Relaxed structures: Rb3Al2GaBi3H3

A uniaxial stress strained Rb3Al2GaBi3H3 along [1-100]. Positive strain is tensile. Indices refer to the conventional cell of the ordered crystal (R3). On the hexagonal axes of the simpler crystal in which Al and Ga aren't told apart, [1-100] is of the type <11-20>. The atoms and the rest of the lattice relaxed, so that the only stress is the imposed one.

Rb3Al2GaBi3H3 (R3), +1% uniaxial strain along [1-100], relaxed in HSE06 (doubtful: two programs disagree under PBEsol):
12
Lattice="2.2791 -3.9185 6.4147 2.2792 3.8717 6.3848 -4.5585 -0.0235 6.3998" pbc="T T T"
Rb 0.002 -0.019 6.346
H -0.001 -2.628 7.32
H -2.279 1.267 7.303
H 2.279 1.267 7.309
Al -0.001 -2.628 8.974
Al -2.279 1.267 8.956
Ga 2.279 1.266 8.951
Bi -2.284 -1.338 9.917
Bi 2.28 -1.332 9.916
Bi 0.004 2.557 9.902
Rb 0 -0.039 12.746
Rb -0.002 -0.066 19.146

Rb3Al2GaBi3H3 (R3), +2% uniaxial strain along [1-100], relaxed in HSE06 (doubtful: two programs disagree under PBEsol):
12
Lattice="2.3017 -3.9282 6.4143 2.3018 3.8357 6.3553 -4.6037 -0.0463 6.3849" pbc="T T T"
Rb 0.002 -0.037 6.332
H -0.001 -2.649 7.31
H -2.301 1.233 7.279
H 2.302 1.232 7.284
Al -2.301 1.231 8.932
Ga 2.302 1.229 8.927
Al -0.001 -2.651 8.964
Bi -2.307 -1.369 9.898
Bi 2.302 -1.365 9.896
Bi 0.005 2.512 9.868
Rb 0 -0.08 12.718
Rb -0.002 -0.13 19.105

Rb3Al2GaBi3H3 (R3), +2% uniaxial strain along [1-100], relaxed in PBEsol (doubtful: two programs disagree under PBEsol):
12
Lattice="2.2927 -3.9137 6.2461 2.2927 3.8148 6.1845 -4.5855 -0.0494 6.2154" pbc="T T T"
Rb 0.004 -0.039 6.191
H -2.291 1.222 7.029
H 2.293 1.221 7.037
H -0.002 -2.642 7.062
Al -0.002 -2.642 8.728
Al -2.291 1.222 8.694
Ga 2.293 1.22 8.68
Bi 0.013 2.492 9.637
Bi -2.307 -1.372 9.668
Bi 2.294 -1.355 9.665
Rb -0.003 -0.087 12.406
Rb -0.001 -0.142 18.624

Rb3Al2GaBi3H3 (R3), +2% uniaxial strain along [1-100], relaxed in r2SCAN (doubtful: two programs disagree under PBEsol):
12
Lattice="2.3074 -3.9385 6.3363 2.3075 3.8447 6.2773 -4.615 -0.047 6.3068" pbc="T T T"
Rb 0.005 -0.037 6.26
H -0.001 -2.656 7.206
H -2.306 1.235 7.174
H 2.307 1.234 7.181
Al -2.306 1.233 8.824
Ga 2.307 1.231 8.813
Al -0.002 -2.658 8.856
Bi -2.318 -1.376 9.788
Bi 2.308 -1.363 9.786
Bi 0.01 2.515 9.759
Rb -0.003 -0.081 12.567
Rb -0.002 -0.135 18.876

Rb3Al2GaBi3H3 (R3), +3% uniaxial strain along [1-100], relaxed in HSE06 (doubtful: two programs disagree under PBEsol):
12
Lattice="2.3245 -3.9377 6.4131 2.3244 3.8009 6.3259 -4.6487 -0.0683 6.3694" pbc="T T T"
Rb 0.002 -0.055 6.318
H -0.001 -2.669 7.3
H -2.323 1.2 7.254
H 2.324 1.198 7.259
Al -2.323 1.197 8.908
Ga 2.324 1.193 8.901
Al -0.001 -2.672 8.953
Bi 0.006 2.468 9.835
Bi -2.33 -1.4 9.878
Bi 2.325 -1.396 9.877
Rb 0 -0.119 12.689
Rb -0.002 -0.191 19.061

Rb3Al2GaBi3H3 (R3), +3% uniaxial strain along [1-100], relaxed in PBEsol (doubtful: two programs disagree under PBEsol):
12
Lattice="2.3152 -3.9233 6.2456 2.3151 3.7758 6.1537 -4.6304 -0.0737 6.1997" pbc="T T T"
Rb 0.004 -0.059 6.176
H -2.313 1.185 7.003
H 2.315 1.183 7.011
H -0.003 -2.664 7.052
Al -0.003 -2.664 8.717
Al -2.312 1.185 8.669
Ga 2.315 1.181 8.655
Bi -2.33 -1.405 9.649
Bi 2.316 -1.39 9.645
Bi 0.014 2.444 9.603
Rb -2.316 -3.986 12.426
Rb -0.003 -0.131 12.375

Rb3Al2GaBi3H3 (R3), +3% uniaxial strain along [1-100], relaxed in r2SCAN (doubtful: two programs disagree under PBEsol):
12
Lattice="2.3302 -3.9481 6.3351 2.3302 3.8083 6.2473 -4.6602 -0.0699 6.2912" pbc="T T T"
Rb 0.005 -0.056 6.244
H -2.328 1.201 7.149
H -0.001 -2.677 7.195
H 2.329 1.2 7.156
Al -0.002 -2.68 8.845
Al -2.328 1.197 8.798
Ga 2.329 1.194 8.787
Bi 0.01 2.471 9.725
Bi -2.341 -1.408 9.769
Bi 2.331 -1.396 9.766
Rb -0.003 -0.121 12.538
Rb -0.002 -0.199 18.832

Rb3Al2GaBi3H3 (R3), +3% uniaxial strain along [1-100], other dimensions held, relaxed in HSE06 (doubtful: two programs disagree under PBEsol):
12
Lattice="2.3244 -3.9087 6.4151 2.3244 3.9087 6.4151 -4.6488 0 6.4151" pbc="T T T"
Rb 0.002 0.019 6.365
H -0.001 -2.602 7.332
H -2.324 1.306 7.329
H 2.325 1.304 7.335
Al -0.001 -2.608 8.988
Al -2.323 1.299 8.984
Ga 2.324 1.298 8.98
Bi -2.33 -1.324 9.925
Bi 2.326 -1.319 9.923
Bi 0.004 2.584 9.924
Rb 0.001 0.023 12.781
Rb -0.003 0.019 19.2

Rb3Al2GaBi3H3 (R3), +3% uniaxial strain along [1-100], other dimensions held, relaxed in PBEsol (doubtful: two programs disagree under PBEsol):
12
Lattice="2.3152 -3.8933 6.2473 2.3152 3.8933 6.2473 -4.6304 0 6.2473" pbc="T T T"
Rb 0.004 0.022 6.225
H -0.002 -2.593 7.085
H -2.314 1.299 7.083
H 2.316 1.298 7.09
Ga 2.315 1.293 8.736
Al -0.002 -2.596 8.753
Al -2.313 1.297 8.751
Bi -2.329 -1.322 9.696
Bi 2.316 -1.306 9.694
Bi 0.014 2.571 9.695
Rb -2.317 -3.877 12.477
Rb -0.002 0.022 12.472

Rb3Al2GaBi3H3 (R3), +3% uniaxial strain along [1-100], other dimensions held, relaxed in r2SCAN (doubtful: two programs disagree under PBEsol):
12
Lattice="2.3301 -3.9183 6.339 2.3301 3.9183 6.339 -4.6602 0 6.339" pbc="T T T"
Rb 0.005 0.02 6.293
H -0.001 -2.608 7.23
H -2.329 1.309 7.227
H 2.33 1.307 7.234
Al -0.002 -2.614 8.882
Al -2.328 1.303 8.879
Ga 2.33 1.301 8.869
Bi -2.34 -1.328 9.819
Bi 2.331 -1.316 9.817
Bi 0.009 2.59 9.818
Rb -0.002 0.022 12.634
Rb -0.003 0.015 18.976
